Relaxed structures: Ho2O2S

In Ho2O2S, every Ho atom was replaced by Y or La. Each began in the structure of Ho2O2S, and the atoms and the lattice relaxed within its symmetry.

La2O2S (P-3m1), held on the lattice of Ho2O2S, relaxed in PBEsol (VASP):
{"group": "P-3m1", "cell": {"a": 3.746, "c": 6.522}, "sites": [["La", "2d", "1/3", "2/3", 0.2727], ["O", "2d", "1/3", "2/3", 0.6296], ["S", "1a", 0, 0, 0]]}
